Relaxed structures: MoIr2Co

Biaxial strain was applied to MoIr2Co in the (001) plane. Positive strain is tensile. Indices refer to the conventional cell of the ordered crystal (Cmcm). On the hexagonal axes of the simpler crystal in which Co and Ir aren't told apart, (001) is of the type {0001}. The atoms and the rest of the lattice relaxed, so that the only stress is the imposed one.

MoIr2Co (Cmcm), relaxed in r2SCAN (VASP):
{"group": "Cmcm", "cell": {"a": 5.411, "b": 9.309, "c": 4.282}, "sites": [["Co", "4c", 0, 0.3353, 0.25], ["Ir", "8g", 0.2443, 0.4129, 0.75], ["Mo", "4c", 0, 0.1701, 0.75]]}

MoIr2Co (Cmcm), relaxed in SG4 (VASP):
{"group": "Cmcm", "cell": {"a": 5.378, "b": 9.26, "c": 4.261}, "sites": [["Co", "4c", 0, 0.3346, 0.25], ["Ir", "8g", 0.2443, 0.4135, 0.75], ["Mo", "4c", 0, 0.1697, 0.75]]}

MoIr2Co (Cmcm), -0.75% biaxial strain in the (001) plane, relaxed in r2SCAN (VASP):
{"group": "Cmcm", "cell": {"a": 5.371, "b": 9.239, "c": 4.304}, "sites": [["Co", "4c", 0, 0.3354, 0.75], ["Ir", "8g", 0.2446, 0.4131, 0.25], ["Mo", "4c", 0, 0.1697, 0.25]]}

MoIr2Co (Cmcm), -0.75% biaxial strain in the (001) plane, relaxed in PBEsol (VASP):
{"group": "Cmcm", "cell": {"a": 5.34, "b": 9.197, "c": 4.282}, "sites": [["Co", "4c", 0, 0.3346, 0.25], ["Ir", "8g", 0.2445, 0.4136, 0.75], ["Mo", "4c", 0, 0.1696, 0.75]]}

MoIr2Co (Cmcm), -0.75% biaxial strain in the (001) plane, relaxed in SG4 (VASP):
{"group": "Cmcm", "cell": {"a": 5.338, "b": 9.191, "c": 4.282}, "sites": [["Co", "4c", 0, 0.3347, 0.75], ["Ir", "8g", 0.2446, 0.4137, 0.25], ["Mo", "4c", 0, 0.1694, 0.25]]}

MoIr2Co (Cmcm), +0.75% biaxial strain in the (001) plane, relaxed in r2SCAN (VASP):
{"group": "Cmcm", "cell": {"a": 5.452, "b": 9.379, "c": 4.26}, "sites": [["Co", "4c", 0, 0.3352, 0.75], ["Ir", "8g", 0.2441, 0.4127, 0.25], ["Mo", "4c", 0, 0.1705, 0.25]]}

MoIr2Co (Cmcm), +0.75% biaxial strain in the (001) plane, relaxed in PBEsol (VASP):
{"group": "Cmcm", "cell": {"a": 5.421, "b": 9.336, "c": 4.239}, "sites": [["Co", "4c", 0, 0.3344, 0.75], ["Ir", "8g", 0.244, 0.4132, 0.25], ["Mo", "4c", 0, 0.1702, 0.25]]}

MoIr2Co (Cmcm), +0.75% biaxial strain in the (001) plane, relaxed in SG4 (VASP):
{"group": "Cmcm", "cell": {"a": 5.418, "b": 9.33, "c": 4.24}, "sites": [["Co", "4c", 0, 0.3345, 0.25], ["Ir", "8g", 0.244, 0.4133, 0.75], ["Mo", "4c", 0, 0.17, 0.75]]}

MoIr2Co (Cmcm), +1.5% biaxial strain in the (001) plane, relaxed in r2SCAN (VASP):
{"group": "Cmcm", "cell": {"a": 5.492, "b": 9.449, "c": 4.237}, "sites": [["Co", "4c", 0, 0.335, 0.75], ["Ir", "8g", 0.2439, 0.4124, 0.25], ["Mo", "4c", 0, 0.171, 0.25]]}

MoIr2Co (Cmcm), +1.5% biaxial strain in the (001) plane, relaxed in PBEsol (VASP):
{"group": "Cmcm", "cell": {"a": 5.461, "b": 9.405, "c": 4.217}, "sites": [["Co", "4c", 0, 0.3341, 0.75], ["Ir", "8g", 0.2438, 0.413, 0.25], ["Mo", "4c", 0, 0.1706, 0.25]]}

MoIr2Co (Cmcm), +1.5% biaxial strain in the (001) plane, relaxed in SG4 (VASP):
{"group": "Cmcm", "cell": {"a": 5.459, "b": 9.399, "c": 4.219}, "sites": [["Co", "4c", 0, 0.3343, 0.25], ["Ir", "8g", 0.2438, 0.4131, 0.75], ["Mo", "4c", 0, 0.1704, 0.75]]}

MoIr2Co (Cmcm), +1.5% biaxial strain in the (001) plane, other dimensions held, relaxed in r2SCAN (VASP):
{"group": "Cmcm", "cell": {"a": 5.492, "b": 9.449, "c": 4.282}, "sites": [["Co", "4c", 0, 0.3353, 0.75], ["Ir", "8g", 0.2441, 0.4125, 0.25], ["Mo", "4c", 0, 0.1707, 0.25]]}

MoIr2Co (Cmcm), +1.5% biaxial strain in the (001) plane, other dimensions held, relaxed in PBEsol (VASP):
{"group": "Cmcm", "cell": {"a": 5.461, "b": 9.405, "c": 4.26}, "sites": [["Co", "4c", 0, 0.3344, 0.75], ["Ir", "8g", 0.244, 0.4131, 0.25], ["Mo", "4c", 0, 0.1703, 0.25]]}

MoIr2Co (Cmcm), +1.5% biaxial strain in the (001) plane, other dimensions held, relaxed in SG4 (VASP):
{"group": "Cmcm", "cell": {"a": 5.459, "b": 9.399, "c": 4.261}, "sites": [["Co", "4c", 0, 0.3345, 0.25], ["Ir", "8g", 0.244, 0.4132, 0.75], ["Mo", "4c", 0, 0.1701, 0.75]]}
